Relaxed structures: Cu4O3

One point defect at a time was put into Cu4O3: O vacancy (site 1 of 2); Cu vacancy (2-fold site); O interstitial. The perfect cell has 28 atoms. Its lattice was held, and the atoms relaxed.

Cu4O3 (I41/amd), spin-polarized, relaxed in PBE (VASP):
{"group": "I4_1/amd", "origin": 2, "cell": {"a": 5.942, "c": 9.855}, "sites": [["Cu", "8c", 0, 0, 0], ["Cu", "8d", 0, 0, 0.5], ["O", "4a", 0, 0.25, 0.875], ["O", "8e", 0, 0.25, 0.1383]]}

A neutral O vacancy (site 1 of 2) in Cu4O3 (I41/amd), 28-atom cell, spin-polarized, relaxed in PBE (VASP):
{"group": "P-4m2", "cell": {"a": 5.942, "c": 9.855}, "sites": [["Cu", "4j", 0, 0.2467, 0.888], ["Cu", "4j", 0, 0.2598, 0.349], ["Cu", "4k", 0.2462, 0.5, 0.6203], ["Cu", "4k", 0.2499, 0.5, 0.1281], ["O", "1c", 0.5, 0.5, 0.5], ["O", "2e", 0, 0, 0.2374], ["O", "2f", 0.5, 0.5, 0.2401], ["O", "2g", 0, 0.5, 0.0138], ["O", "2g", 0, 0.5, 0.4719], ["O", "2g", 0, 0.5, 0.7417]]}

A neutral Cu vacancy (2-fold site) in Cu4O3 (I41/amd), 28-atom cell, spin-polarized, relaxed in PBE (VASP):
27
Lattice="-5.9422 0 0 0 -5.9422 0 0 0 9.8555" pbc="T T T"
O -2.971 -2.97 0.005
O 0 -2.849 0.045
Cu -2.971 -4.457 1.232
Cu -2.971 -1.486 1.232
Cu 0 -1.486 1.232
O 0 -0.122 2.419
O -2.971 -0.001 2.458
O -2.971 -3.013 2.598
Cu -4.431 -2.998 3.737
Cu -1.511 -2.998 3.737
Cu -4.473 -0.06 3.679
Cu -1.47 -0.06 3.679
O 0 -3.001 4.808
O 0 -5.934 4.938
O -2.971 -0.002 5.031
Cu -2.971 -4.457 6.16
Cu 0 -4.457 6.16
Cu -2.971 -1.486 6.16
Cu 0 -1.486 6.16
O -2.971 -2.969 7.289
O 0 -2.979 7.382
O 0 -5.912 7.511
Cu -4.431 -5.916 8.582
Cu -1.511 -5.916 8.582
Cu -4.473 -2.911 8.64
Cu -1.47 -2.911 8.64
O -2.971 -5.901 9.721

A neutral O interstitial in Cu4O3 (I41/amd), 28-atom cell, spin-polarized, relaxed in PBE (VASP):
29
Lattice="-5.9422 0 0 0 -5.9422 0 0 0 9.8555" pbc="T T T"
Cu -5.9 -4.463 1.121
Cu -5.9 -1.479 1.121
Cu -2.93 -4.443 1.225
Cu -2.93 -1.5 1.225
O -5.907 0 2.263
O -5.914 -2.971 2.439
O -2.936 0 2.438
O -2.942 -2.971 2.611
Cu -1.434 0 3.649
Cu -4.435 0 3.651
Cu -4.418 -2.971 3.755
Cu -1.463 -2.971 3.756
O -5.912 -2.971 4.942
O -5.906 0 4.911
O -2.932 0 5.001
Cu -2.927 -4.418 6.044
Cu -2.927 -1.524 6.044
Cu -5.9 -4.478 6.176
Cu -5.9 -1.464 6.176
O -2.921 -2.971 7.201
O -5.889 -2.971 7.367
O -5.895 0 7.531
Cu -4.383 -2.971 8.557
Cu -1.457 -2.971 8.557
Cu -4.446 0 8.685
Cu -1.402 0 8.685
O -2.924 0 9.73
O -5.889 -2.971 9.791
O -2.919 -2.971 9.821
